Relaxed structures from a DFT study of interstitial P in La2O3 (P-3m1)

They can include metastable forms and reference structures, such as a clean host or a free molecule. Learned potentials proposed many of the starting structures, and made any amorphous part.

A periodic cell (La24O36P, charge +1), relaxed in HSE06:
61
Lattice="7.8705 0 -6.1266 -3.9353 6.8161 -6.1266 3.9353 6.8161 6.1266" pbc="T T T"
O 5.992 5.63 -8.313
O 1.996 5.689 -8.278
O 3.937 9.265 -8.155
La 3.966 4.536 -7.609
La 5.848 7.914 -7.626
La 2.019 7.968 -7.63
O 0.241 6.901 -6.208
O 4.028 6.898 -6.15
O 7.777 7.001 -6.154
O 5.978 3.473 -6.073
O 6.015 10.2 -6.127
O 1.843 10.2 -6.016
O 7.731 13.048 -5.967
P -3.114 7.522 -5.764
La 4.023 2.326 -4.762
La 0.003 9.099 -4.785
La 1.972 5.707 -4.666
La -1.923 5.342 -4.575
La 5.879 5.842 -4.587
La 7.847 9.05 -4.582
La 3.904 9.105 -4.606
La 5.894 12.456 -4.517
La 7.58 2.714 -4.363
O -2.623 7.702 -4.18
O 5.921 1.154 -3.964
O 0.088 4.46 -4.004
O 3.967 4.612 -4.047
O 1.968 7.976 -3.987
O 3.925 11.334 -3.953
O 7.89 4.897 -3.859
O 5.861 8.029 -3.858
O 7.891 11.252 -3.811
O -0.163 8.97 -2.409
O 0.138 2.211 -2.317
O 4.082 2.383 -2.318
O 1.947 5.711 -2.225
O 9.973 5.723 -2.187
O 1.979 12.501 -2.247
O 5.903 5.752 -2.072
O 3.876 9.105 -2.121
O 7.931 9.046 -2.031
La 2.234 1.171 -1.886
La 3.938 4.618 -1.563
La 1.878 7.951 -1.587
La 0.003 11.22 -1.601
La 0.088 4.465 -1.54
La 5.881 8.023 -1.463
La 9.921 7.97 -1.54
La 3.962 11.375 -1.524
La 7.974 4.749 -1.432
O 5.919 10.273 -0.084
O 2.082 3.604 -0.02
O 3.865 6.81 0.019
O 8.068 6.751 -0.024
O 1.892 10.197 0
La 3.962 9.014 1.42
La 5.891 5.589 1.452
La 2.064 5.739 1.489
O 6.014 7.929 1.884
O 3.959 4.503 2.143
O 1.988 7.996 2.185

A periodic cell (La24O36P, net moment 1 μB), relaxed in HSE06:
61
Lattice="7.8705 0 -6.1266 -3.9353 6.8161 -6.1266 3.9353 6.8161 6.1266" pbc="T T T"
O 5.988 5.625 -8.163
O 3.961 9.198 -8.221
O 1.929 5.668 -8.104
La 3.948 4.534 -7.569
La 2.037 7.996 -7.577
La 5.915 7.957 -7.594
O 5.909 3.333 -6.134
O 2.042 3.367 -6.093
O -0.033 6.845 -6.091
O 3.972 6.87 -6.116
O 5.895 10.109 -6.076
O 1.974 10.223 -6.13
P -3.738 6.915 -6.006
La 4.03 2.271 -4.663
La 2.028 5.67 -4.612
La 5.911 5.768 -4.625
La -0.03 9.036 -4.644
La 3.929 9.092 -4.596
La 7.847 9.147 -4.644
La 7.867 2.453 -4.447
La -1.815 5.582 -4.408
La 5.794 12.416 -4.346
O 3.982 4.561 -3.989
O 7.841 4.671 -4.016
O 1.969 7.928 -3.966
O 5.968 1.1 -3.875
O 0.142 4.492 -3.916
O -2.002 7.923 -3.903
O 5.897 7.988 -3.922
O 3.859 11.321 -3.868
O 7.879 11.41 -3.847
O 9.806 5.681 -2.465
O 0.059 2.241 -2.281
O 1.922 12.533 -2.26
O 4.048 2.323 -2.208
O 5.923 5.706 -2.184
O 0.001 9.062 -2.213
O 7.865 9.117 -2.189
O 2.015 5.682 -2.127
O 3.912 9.096 -2.115
La 9.82 8.017 -1.651
La -0.011 11.303 -1.652
La 2.129 1.208 -1.643
La 0.096 4.45 -1.468
La 4.009 4.566 -1.526
La 7.933 4.679 -1.496
La 1.958 7.953 -1.523
La 5.911 7.979 -1.497
La 3.818 11.367 -1.434
O 10.647 6.175 -0.285
O 1.969 3.387 -0.054
O 3.996 6.828 0.024
O 7.745 6.796 -0.03
O 0.005 6.933 0.006
O 1.981 10.298 -0.027
La 1.986 5.748 1.41
La 5.883 5.674 1.469
La 4.025 9.055 1.469
O 3.93 4.493 2.078
O 1.98 8.042 2.076
O 6.007 7.971 2.131

A periodic cell (La24O36P, charge -1), relaxed in HSE06:
61
Lattice="7.8705 0 -6.1266 -3.9353 6.8161 -6.1266 3.9353 6.8161 6.1266" pbc="T T T"
O 5.979 5.639 -8.158
O 3.96 9.198 -8.215
O 1.976 5.687 -8.03
La 5.932 7.977 -7.59
La 3.979 4.495 -7.54
La 2.016 8.028 -7.542
O 5.882 3.332 -6.132
O 2.035 3.355 -6.083
O -0.036 6.862 -6.084
O 4 6.894 -6.073
O 5.913 10.017 -6.072
O 2.002 10.234 -6.125
P -3.854 6.849 -6.009
La 3.997 2.272 -4.63
La 2.018 5.694 -4.621
La 5.908 5.753 -4.627
La -0.023 9.058 -4.641
La 3.97 9.1 -4.6
La 7.855 9.125 -4.632
La 7.856 2.399 -4.452
La -1.859 5.62 -4.42
La 5.893 12.468 -4.306
O 7.827 4.644 -4.054
O 3.961 4.566 -3.983
O 1.976 7.945 -3.971
O 0.129 4.53 -3.93
O -1.967 7.956 -3.89
O 5.915 7.966 -3.9
O 3.935 11.338 -3.883
O 5.901 1.146 -3.8
O 7.905 11.341 -3.788
O 9.79 5.656 -2.561
O 0.039 2.285 -2.299
O 1.985 12.508 -2.293
O 4.011 2.343 -2.163
O 5.938 5.674 -2.191
O 0.027 9.094 -2.214
O 7.876 9.082 -2.17
O 2.008 5.7 -2.129
O 3.925 9.11 -2.131
La 9.845 7.973 -1.656
La 0 11.362 -1.669
La 2.069 1.18 -1.622
La 0.082 4.466 -1.486
La 4.001 4.574 -1.523
La 7.962 4.679 -1.514
La 1.971 7.982 -1.531
La 5.918 7.958 -1.488
La 3.852 11.374 -1.446
O 10.477 6.058 -0.328
O 1.951 3.399 -0.054
O 4.006 6.842 -0.02
O 7.681 6.817 -0.038
O 0.003 6.938 -0.002
O 2.02 10.293 -0.028
La 1.979 5.728 1.354
La 5.932 5.675 1.457
La 4.008 9.083 1.46
O 3.953 4.518 2.04
O 1.993 8.024 2.052
O 5.975 7.971 2.143

A periodic cell (La24O36P, charge -2, net moment 1 μB), relaxed in HSE06:
61
Lattice="7.8705 0 -6.1266 -3.9353 6.8161 -6.1266 3.9353 6.8161 6.1266" pbc="T T T"
O 5.964 5.645 -8.176
O 3.97 9.204 -8.206
O 1.99 5.697 -8.002
La 5.946 7.97 -7.561
La 3.989 4.483 -7.54
La 2.014 8.046 -7.541
O 2.027 3.354 -6.081
O 5.841 3.367 -6.124
P -3.866 6.854 -6.087
O 2.007 10.223 -6.117
O 0.015 6.894 -6.047
O 3.998 6.887 -6.044
O 5.923 9.945 -6.047
La 3.981 2.262 -4.617
La 2.014 5.714 -4.63
La 5.915 5.714 -4.615
La -0.006 9.062 -4.616
La 3.992 9.095 -4.6
La 7.857 9.124 -4.623
La 7.896 2.346 -4.483
La -1.888 5.69 -4.475
La 5.935 12.49 -4.315
O 7.835 4.603 -4.068
O 0.107 4.565 -3.95
O 3.951 4.564 -3.969
O 1.993 7.956 -3.953
O 5.927 7.936 -3.895
O 3.956 11.344 -3.902
O 5.897 1.162 -3.783
O -1.926 7.987 -3.785
O 7.915 11.327 -3.783
O 9.794 5.656 -2.635
O 0.006 2.328 -2.293
O 2.016 12.5 -2.281
O 3.997 2.34 -2.157
O 5.962 5.646 -2.184
O 0.058 9.104 -2.181
O 7.87 9.076 -2.177
O 2.007 5.705 -2.135
O 3.94 9.12 -2.143
La 9.843 7.931 -1.664
La -0.021 11.391 -1.67
La 2.029 1.187 -1.585
La 0.059 4.5 -1.51
La 3.999 4.57 -1.523
La 8.007 4.675 -1.512
La 5.918 7.945 -1.481
La 1.99 7.994 -1.521
La 3.871 11.372 -1.457
O 10.28 5.949 -0.353
O 1.973 3.422 -0.051
O 4.002 6.836 -0.058
O 0.01 6.895 -0.017
O 7.607 6.873 -0.02
O 2.056 10.285 -0.031
La 1.977 5.709 1.305
La 5.946 5.684 1.468
La 3.992 9.113 1.469
O 3.97 4.525 2.029
O 1.994 8.017 2.024
O 5.938 7.978 2.152

A periodic cell (La24O36P, charge -3), relaxed in HSE06:
61
Lattice="7.8705 0 -6.1266 -3.9353 6.8161 -6.1266 3.9353 6.8161 6.1266" pbc="T T T"
O 5.976 5.617 -8.204
O 4.022 9.118 -8.243
O 2 5.704 -8.037
La 3.991 4.494 -7.566
La 6.007 7.927 -7.585
La 2.048 8.018 -7.561
O 2.108 10.215 -6.172
O 2.024 3.422 -6.071
O 5.819 3.453 -6.052
O 0.048 6.848 -6.061
P -3.775 6.888 -6.084
O 4.023 6.843 -6.045
O 6.031 9.708 -6.02
La 3.98 2.293 -4.613
La 2.025 5.7 -4.616
La 5.905 5.716 -4.595
La 0.04 9.06 -4.63
La 4.035 9.115 -4.619
La 7.862 9.106 -4.599
La 7.927 2.338 -4.497
La -1.859 5.661 -4.495
La 5.991 12.54 -4.416
O 7.86 4.615 -4.058
O 2.029 7.955 -3.968
O 0.142 4.561 -3.886
O 3.946 4.599 -3.898
O 3.962 11.382 -3.928
O 5.926 1.2 -3.795
O 5.921 7.922 -3.849
O -1.852 7.986 -3.826
O 7.943 11.338 -3.81
O 9.946 5.705 -2.723
O 1.97 12.5 -2.284
O -0.076 2.302 -2.232
O 0.107 9.135 -2.207
O 7.886 9.091 -2.175
O 3.93 9.168 -2.171
O 4.035 2.352 -2.11
O 2.012 5.723 -2.084
O 5.933 5.688 -2.142
La -0.128 11.418 -1.659
La 2.033 1.221 -1.592
La 7.928 4.583 -1.556
La 9.773 7.792 -1.61
La 0.047 4.478 -1.481
La 4.003 4.582 -1.492
La 2.015 8.02 -1.532
La 5.9 8.005 -1.462
La 3.878 11.416 -1.487
O 9.539 5.505 -0.416
O 1.962 3.395 -0.074
O 0.008 6.881 -0.027
O 3.989 6.908 -0.042
O 2.143 10.293 0.035
O 7.514 7.195 0.087
La 2.003 5.731 1.247
La 5.971 5.74 1.486
La 3.948 9.124 1.514
O 4.01 4.516 1.924
O 1.978 7.998 2.025
O 5.902 8.025 2.214

A periodic cell (La24O36P, charge +2, net moment 1 μB), relaxed in HSE06:
61
Lattice="7.8705 0 -6.1266 -3.9353 6.8161 -6.1266 3.9353 6.8161 6.1266" pbc="T T T"
P 4.718 6.425 -9.401
O 1.95 5.621 -8.332
O 5.722 5.844 -8.267
O 3.996 9.21 -8.179
La 2.04 7.916 -7.667
La 3.81 4.449 -7.362
La 5.985 8.177 -7.345
O 5.919 3.506 -6.194
O 7.814 6.852 -6.19
O 0.104 6.863 -6.085
O 6.125 10.346 -6.09
O 3.826 6.841 -6.035
O 1.88 10.198 -6.047
La -1.707 5.538 -5.328
La 3.911 2.23 -4.567
La 7.859 2.325 -4.569
La 1.943 5.718 -4.552
La 5.88 5.704 -4.592
La 3.847 9.046 -4.608
La -0.017 9.072 -4.613
La 5.929 12.556 -4.633
La 7.917 9.197 -4.5
O 5.878 1.198 -3.984
O 3.912 4.523 -4.002
O -0.077 4.574 -4.016
O 7.834 4.569 -3.959
O 5.922 8.003 -4.025
O 3.954 11.349 -4.029
O 1.916 7.953 -3.881
O -2.011 7.695 -3.772
O 8.134 11.54 -3.751
O -0.023 2.331 -2.228
O 3.933 2.262 -2.171
O 5.855 5.687 -2.173
O 9.791 5.713 -2.224
O 3.917 9.033 -2.225
O -0.044 9.124 -2.192
O 1.926 5.619 -2.118
O 7.835 9.119 -2.119
O 2.012 12.485 -2.025
La 4.02 11.271 -1.674
La 1.918 1.217 -1.571
La -0.096 4.564 -1.577
La -0.076 11.405 -1.603
La 3.928 4.517 -1.518
La 7.843 4.632 -1.505
La 1.919 7.939 -1.484
La 5.867 7.939 -1.523
La 9.848 7.967 -1.507
O 5.857 10.206 -0.07
O 3.923 6.839 0.003
O 7.891 6.802 0.021
O 1.976 10.119 0.009
O 1.893 3.244 0.083
La 1.927 5.702 1.49
La 5.884 5.657 1.502
La 3.912 9.059 1.486
O 3.904 4.568 2.137
O 5.879 7.923 2.171
O 1.931 7.959 2.176
O 3.876 6.842 6.018

A periodic cell (La24O36P, charge -3), relaxed in HSE06:
61
Lattice="7.8705 0 -6.1266 -3.9353 6.8161 -6.1266 3.9353 6.8161 6.1266" pbc="T T T"
O 1.976 5.783 -8.301
O 5.971 5.794 -8.183
O 4.121 9.262 -8.148
La 3.924 4.603 -7.663
La 2.081 8.075 -7.579
La 6.055 8.064 -7.592
O 5.889 3.435 -6.309
O 6.202 10.792 -6.296
O 2.007 3.556 -6.208
O 3.787 6.745 -6.2
O 0.074 6.969 -6.162
O 2.088 9.912 -5.911
O 6.053 8.216 -5.134
La 5.875 5.889 -4.841
La 7.989 9.397 -4.79
La 4.151 2.296 -4.689
La 2.096 5.71 -4.661
La 0.094 9.132 -4.676
La 5.973 12.656 -4.577
La 8.009 2.503 -4.477
La -1.838 5.825 -4.534
La 3.939 9.019 -4.505
O 4.085 4.517 -4.122
O 4.01 11.374 -4.069
O 0.099 4.648 -4.009
O 1.947 7.927 -3.903
O -1.857 8.107 -3.86
O 7.986 11.507 -3.852
O 6.059 1.334 -3.802
O 7.718 4.821 -3.833
O 4.761 6.893 -3.08
O 0.111 2.373 -2.427
O 9.947 5.857 -2.421
O 7.671 9.11 -2.384
O 2.109 12.655 -2.358
O 2.069 5.631 -2.269
O 4.051 2.47 -2.181
O 0.126 9.168 -2.129
O 3.943 9.297 -2.09
La 2.096 1.289 -1.751
La 4.125 4.808 -1.738
La 9.837 8.137 -1.705
La 0.102 11.496 -1.686
La 0.092 4.583 -1.556
La 2.057 7.906 -1.567
La 3.962 11.524 -1.544
La 8.184 4.713 -1.432
La 5.849 8.024 -1.392
O 6.15 5.7 -1.047
O 0.301 6.695 -0.208
P 0.119 0.226 -0.058
O 3.778 6.985 -0.021
O 8.354 7.083 0.004
O 2.031 10.499 0.029
O 1.817 3.583 0.069
La 5.995 5.659 1.369
La 1.997 5.809 1.381
La 3.984 9.216 1.383
O 6.022 8.017 1.872
O 4.021 4.605 1.993
O 1.969 8.161 1.994

A periodic cell (La24O36P, charge +5), relaxed in DD-RSH-CAM:
61
Lattice="7.8705 0 -6.1266 -3.9353 6.8161 -6.1266 3.9353 6.8161 6.1266" pbc="T T T"
O 1.86 5.647 -8.27
O 5.898 5.629 -8.257
O 3.935 9.054 -7.87
La 3.832 4.67 -7.716
La 1.904 7.893 -7.478
La 5.958 7.877 -7.477
O 6.621 2.962 -6.29
O -0.1 6.795 -6.199
O 3.922 6.641 -6.114
O 6.027 10.268 -6.113
La 3.875 2.147 -4.559
La -1.86 5.639 -4.556
La 2.127 5.558 -4.637
La 3.933 9.057 -4.65
La 7.861 9.246 -4.641
La 5.993 5.753 -4.529
La 0.041 8.919 -4.529
La 5.764 12.49 -4.529
La 7.868 2.239 -4.004
O 4.13 4.415 -4.043
O 1.991 7.86 -4.033
O 5.938 7.971 -4.038
O 3.868 11.335 -4.036
O 7.853 11.548 -4.039
O 0.057 4.564 -3.939
O 5.882 1.115 -3.798
O 7.888 4.521 -3.803
O -1.97 7.896 -3.795
O 3.93 9.055 -2.255
O 0 2.231 -2.152
O 2.152 5.633 -2.199
O 7.784 9.223 -2.204
O 1.86 12.307 -2.205
O 3.921 2.25 -2.136
O 5.95 5.739 -2.144
O 9.849 5.653 -2.141
O 0.052 8.97 -2.141
La 2.243 0.836 -1.646
La 4.121 4.515 -1.589
La 0.089 4.88 -1.642
La 9.466 7.814 -1.647
La -0.094 11.167 -1.59
La 2.064 7.909 -1.524
La 5.855 8.011 -1.524
La 3.877 11.244 -1.526
La 7.876 4.576 -1.354
P -0.001 2.23 -0.639
O -0.011 0.784 -0.16
O 1.255 2.946 -0.16
O 0.037 6.692 -0.076
O 7.929 6.857 -0.077
O 5.782 3.45 0.012
O 3.918 6.891 0.052
O 5.813 10.127 0.051
O 2.068 10.159 0.058
La 3.934 9.053 1.435
La 5.74 5.548 1.485
La 1.917 5.745 1.566
O 3.75 4.385 2.082
O 5.924 7.837 2.181
O 1.883 7.943 2.18

A periodic cell (La24O36P, charge +4, net moment 1 μB), relaxed in DD-RSH-CAM:
61
Lattice="7.8705 0 -6.1266 -3.9353 6.8161 -6.1266 3.9353 6.8161 6.1266" pbc="T T T"
O 4.402 5.058 -9.956
P 4.787 6.291 -9.151
O 2.149 5.544 -8.38
O 4.059 9.16 -8.218
O 5.601 5.855 -7.941
La 2.061 7.888 -7.645
La 6.027 8.297 -7.185
La 3.727 4.348 -7.049
O 5.978 3.396 -6.128
O 0.142 6.835 -6.11
O 7.854 6.99 -6.131
O 6.244 10.386 -6.075
O 3.696 6.888 -5.962
O 1.852 10.157 -6.033
La -1.691 5.527 -5.517
La 5.884 12.547 -4.751
La 0.038 9.151 -4.696
La 7.827 2.376 -4.639
La 5.868 5.731 -4.587
La 3.782 9.019 -4.593
La 3.975 2.149 -4.5
La 1.873 5.759 -4.495
La 7.941 9.17 -4.468
O 3.886 4.496 -4.115
O 5.914 8.017 -4.062
O 3.969 11.357 -4.078
O -0.194 4.635 -3.977
O 7.822 4.599 -3.99
O 5.967 1.118 -3.94
O -2.275 7.306 -3.816
O 1.873 7.967 -3.835
O 9.774 5.702 -2.251
O -0.165 9.111 -2.294
O 3.963 2.262 -2.172
O -0.012 2.351 -2.246
O 5.843 5.683 -2.2
O 3.894 9.054 -2.242
O 1.904 5.599 -2.079
O 7.816 9.201 -2.11
O 2.061 12.466 -2.028
La 4.113 11.288 -1.776
La -0.075 11.414 -1.677
La 1.909 1.223 -1.605
La -0.097 4.53 -1.589
La 3.927 4.524 -1.561
La 7.838 4.622 -1.585
La 5.811 7.949 -1.55
La 1.887 7.969 -1.476
La 9.854 7.963 -1.527
O 5.741 10.19 -0.076
O 7.958 6.789 0.039
O 3.938 6.89 -0.031
O 1.897 10.116 0.019
O 1.904 3.136 0.115
La 1.935 5.744 1.481
La 5.899 5.689 1.477
La 3.914 9.081 1.478
O 3.922 4.608 2.082
O 5.889 7.934 2.157
O 1.939 7.969 2.198
O 3.878 6.816 5.949

A periodic cell (La24O36P, charge +3), relaxed in DD-RSH-CAM:
61
Lattice="7.8705 0 -6.1266 -3.9353 6.8161 -6.1266 3.9353 6.8161 6.1266" pbc="T T T"
O 4.401 5.073 -9.913
P 4.71 6.403 -9.097
O 2.006 5.514 -8.372
O 4.056 9.245 -8.181
O 5.712 5.849 -7.995
La 2.113 7.853 -7.696
La 3.744 4.391 -7.178
La 6.016 8.268 -7.223
O 5.952 3.394 -6.146
O 0.121 6.844 -6.092
O 6.248 10.387 -6.059
O 3.699 6.864 -5.97
O 1.837 10.181 -6.019
La -1.709 5.541 -5.416
La 0.021 9.12 -4.691
La 5.899 12.535 -4.692
La 7.848 2.346 -4.608
La 5.865 5.721 -4.608
La 3.784 9.024 -4.602
La 3.957 2.179 -4.529
La 1.894 5.745 -4.51
La 7.95 9.171 -4.495
O 3.9 4.509 -4.07
O 5.907 8.013 -4.078
O 3.94 11.342 -4.074
O 5.932 1.137 -3.97
O -0.141 4.592 -3.999
O 7.822 4.601 -4.012
O -2.207 7.334 -3.825
O 1.881 7.956 -3.843
O 9.778 5.711 -2.258
O -0.149 9.106 -2.279
O -0.003 2.343 -2.24
O 3.971 2.256 -2.179
O 5.838 5.693 -2.213
O 3.893 9.027 -2.245
O 1.907 5.591 -2.073
O 7.82 9.195 -2.142
O 2.027 12.473 -2.031
La 4.037 11.259 -1.74
La -0.08 11.413 -1.658
La 1.93 1.211 -1.6
La -0.113 4.531 -1.599
La 3.937 4.507 -1.557
La 7.838 4.664 -1.572
La 5.832 7.957 -1.561
La 1.882 7.951 -1.482
La 9.863 7.969 -1.512
O 5.803 10.168 -0.081
O 7.937 6.799 0.017
O 3.944 6.871 -0.016
O 0.01 7.028 0.013
O 1.912 10.111 0.009
O 1.912 3.117 0.13
La 1.933 5.743 1.481
La 5.881 5.671 1.478
La 3.927 9.065 1.481
O 3.904 4.598 2.096
O 5.893 7.925 2.158
O 1.956 7.968 2.199
O 3.851 6.835 5.963

A periodic cell (La24O36P, charge +2, net moment 1 μB), relaxed in DD-RSH-CAM:
61
Lattice="7.8705 0 -6.1266 -3.9353 6.8161 -6.1266 3.9353 6.8161 6.1266" pbc="T T T"
O 5.985 5.636 -8.312
O 1.965 5.737 -8.266
O 3.997 9.265 -8.253
La 2.065 8.015 -7.668
La 3.928 4.571 -7.6
La 5.876 7.921 -7.545
O 1.979 3.494 -6.214
O 0.077 6.921 -6.218
O 4.015 6.918 -6.158
O 7.759 7.036 -6.149
O 6.015 10.152 -6.149
O 6.009 3.542 -6.009
O 1.884 10.166 -6.037
O 7.838 12.914 -5.957
La 4.087 2.349 -4.754
La 0.024 9.071 -4.804
La 1.972 5.686 -4.644
La 5.867 5.858 -4.555
La 3.883 9.1 -4.573
La 7.824 9.064 -4.572
La -1.911 5.241 -4.512
La 5.874 12.473 -4.498
La 7.684 2.805 -4.419
O -2.571 7.622 -4.431
O 6.009 1.189 -3.999
O 0.112 4.431 -3.97
O 3.96 4.628 -4.012
O 1.954 7.944 -3.987
O 3.93 11.345 -3.949
O 7.876 4.942 -3.809
O 5.847 8.043 -3.833
O 7.857 11.267 -3.784
O -0.172 8.94 -2.448
O 0.138 2.188 -2.294
O 4.103 2.397 -2.321
O 1.958 12.509 -2.268
O 1.957 5.694 -2.192
O 10.001 5.717 -2.189
O 3.859 9.113 -2.111
O 5.897 5.759 -2.026
O 7.919 9.071 -2.009
La 2.253 1.165 -1.915
La 0.008 11.175 -1.658
La 3.958 4.634 -1.563
La 1.873 7.94 -1.583
La 9.871 7.964 -1.589
La 0.085 4.457 -1.53
La 5.869 8.047 -1.458
La 3.942 11.392 -1.521
La 7.994 4.744 -1.421
O 8.134 6.747 -0.021
O 3.864 6.823 0.042
O 1.878 10.207 0.009
O 1.903 3.575 0.095
P 0.662 0.644 0.3
La 5.893 5.586 1.444
La 3.985 8.991 1.437
La 2.07 5.753 1.497
O 6.061 7.934 1.879
O 3.965 4.49 2.093
O 1.978 8.017 2.187

A periodic cell (La24O36P, charge +1), relaxed in DD-RSH-CAM:
61
Lattice="7.8705 0 -6.1266 -3.9353 6.8161 -6.1266 3.9353 6.8161 6.1266" pbc="T T T"
O 5.994 5.625 -8.306
O 1.994 5.691 -8.276
O 3.945 9.266 -8.166
La 3.961 4.534 -7.615
La 5.851 7.914 -7.622
La 2.02 7.973 -7.644
O 0.266 6.918 -6.211
O 4.034 6.905 -6.152
O 7.762 7.02 -6.16
O 5.968 3.481 -6.065
O 6.016 10.187 -6.13
O 1.839 10.199 -6.007
O 7.732 13.018 -5.951
P -3.133 7.486 -5.766
La 4.026 2.343 -4.754
La 0.021 9.112 -4.793
La 1.968 5.711 -4.661
La -1.93 5.317 -4.56
La 5.877 5.848 -4.58
La 7.846 9.048 -4.575
La 3.903 9.101 -4.594
La 5.888 12.458 -4.508
La 7.585 2.71 -4.373
O -2.659 7.67 -4.202
O 5.913 1.164 -3.963
O 0.093 4.46 -4.005
O 3.963 4.62 -4.038
O 1.971 7.975 -3.979
O 7.888 4.893 -3.865
O 3.927 11.328 -3.948
O 5.857 8.032 -3.849
O 7.886 11.249 -3.801
O -0.162 8.972 -2.419
O 0.134 2.22 -2.325
O 4.08 2.396 -2.318
O 1.991 12.506 -2.254
O 1.938 5.715 -2.226
O 9.976 5.717 -2.192
O 5.907 5.75 -2.072
O 3.881 9.107 -2.116
O 7.934 9.039 -2.025
La 2.23 1.181 -1.892
La 0.089 4.462 -1.551
La 3.932 4.627 -1.567
La 1.875 7.954 -1.591
La 0.006 11.218 -1.606
La 5.884 8.02 -1.467
La 9.919 7.96 -1.542
La 3.963 11.376 -1.531
La 7.983 4.75 -1.447
O 5.924 10.274 -0.088
O 2.088 3.63 -0.018
O 8.075 6.737 -0.022
O 3.862 6.813 0.016
O 1.89 10.197 0.001
La 3.964 9.01 1.425
La 5.895 5.586 1.462
La 2.069 5.74 1.494
O 6.02 7.931 1.88
O 3.964 4.511 2.146
O 1.992 7.999 2.191

A periodic cell (La24O36P, net moment 1 μB), relaxed in DD-RSH-CAM:
61
Lattice="7.8705 0 -6.1266 -3.9353 6.8161 -6.1266 3.9353 6.8161 6.1266" pbc="T T T"
O 5.99 5.625 -8.161
O 3.957 9.198 -8.218
O 1.927 5.666 -8.097
La 3.948 4.538 -7.577
La 2.035 7.995 -7.584
La 5.917 7.961 -7.604
O 5.904 3.327 -6.131
O 2.051 3.364 -6.097
O -0.029 6.847 -6.097
O 3.972 6.873 -6.117
O 5.897 10.107 -6.073
P -3.742 6.914 -6.007
La 4.032 2.277 -4.657
La 2.03 5.67 -4.605
La 5.908 5.77 -4.624
La -0.027 9.033 -4.645
La 3.928 9.089 -4.591
La 7.845 9.146 -4.637
La 7.87 2.454 -4.432
La -1.806 5.579 -4.397
La 5.783 12.407 -4.327
O 3.982 4.566 -3.983
O 7.839 4.676 -4.015
O 1.969 7.926 -3.961
O 5.965 1.099 -3.876
O 0.15 4.494 -3.909
O -1.996 7.925 -3.902
O 5.896 7.987 -3.922
O 3.851 11.314 -3.865
O 7.878 11.408 -3.847
O 9.804 5.682 -2.462
O 0.058 2.246 -2.285
O 1.925 12.528 -2.264
O 4.047 2.325 -2.211
O 5.921 5.702 -2.189
O 0.007 9.059 -2.218
O 7.86 9.119 -2.193
O 2.016 5.681 -2.128
O 3.913 9.094 -2.118
La 2.129 1.207 -1.654
La 9.814 8.024 -1.663
La -0.011 11.294 -1.665
La 0.095 4.451 -1.469
La 4.008 4.564 -1.528
La 7.931 4.679 -1.506
La 1.958 7.951 -1.529
La 5.913 7.976 -1.503
La 3.816 11.362 -1.437
O 10.658 6.181 -0.285
O 1.965 3.39 -0.056
O 5.908 3.41 -0.002
O 3.998 6.831 0.027
O 7.745 6.788 -0.032
O 0.006 6.943 0.01
O 1.986 10.297 -0.025
La 1.986 5.75 1.414
La 5.88 5.679 1.476
La 4.025 9.062 1.472
O 3.926 4.493 2.076
O 1.98 8.04 2.076
O 6.008 7.976 2.129

A periodic cell (La24O36P, charge -1), relaxed in DD-RSH-CAM:
61
Lattice="7.8705 0 -6.1266 -3.9353 6.8161 -6.1266 3.9353 6.8161 6.1266" pbc="T T T"
O 5.979 5.638 -8.163
O 3.958 9.197 -8.218
O 1.976 5.687 -8.032
La 3.978 4.492 -7.552
La 2.012 8.03 -7.553
La 5.938 7.982 -7.593
O 5.867 3.334 -6.129
O 2.042 3.353 -6.088
O -0.03 6.871 -6.089
O 4 6.894 -6.072
O 5.916 10.001 -6.072
O 2 10.233 -6.122
P -3.857 6.847 -6.012
La 3.996 2.278 -4.622
La 2.016 5.696 -4.609
La 5.904 5.753 -4.617
La -0.02 9.058 -4.633
La 3.974 9.098 -4.594
La 7.852 9.119 -4.622
La 7.86 2.394 -4.442
La -1.857 5.626 -4.416
La 5.895 12.467 -4.302
O 3.958 4.571 -3.979
O 7.823 4.642 -4.048
O 1.979 7.946 -3.969
O 0.129 4.534 -3.931
O -1.959 7.961 -3.885
O 5.915 7.962 -3.896
O 3.941 11.337 -3.886
O 5.895 1.143 -3.801
O 7.902 11.335 -3.79
O 9.788 5.654 -2.549
O 0.036 2.291 -2.304
O 1.991 12.505 -2.301
O 4.007 2.346 -2.164
O 5.931 5.671 -2.192
O 0.034 9.099 -2.213
O 7.879 9.077 -2.171
O 2.008 5.701 -2.13
O 3.926 9.11 -2.134
La 9.847 7.971 -1.661
La 0.002 11.365 -1.678
La 2.065 1.18 -1.636
La 0.084 4.467 -1.496
La 3.995 4.574 -1.529
La 7.952 4.676 -1.526
La 1.973 7.982 -1.539
La 5.92 7.955 -1.491
La 3.851 11.372 -1.452
O 10.496 6.064 -0.322
O 1.944 3.409 -0.052
O 4.003 6.842 -0.019
O 7.67 6.807 -0.042
O 0.007 6.941 0
O 2.034 10.29 -0.024
La 1.976 5.727 1.367
La 5.933 5.676 1.463
La 4.009 9.088 1.467
O 3.95 4.519 2.041
O 1.994 8.022 2.057
O 5.976 7.974 2.141
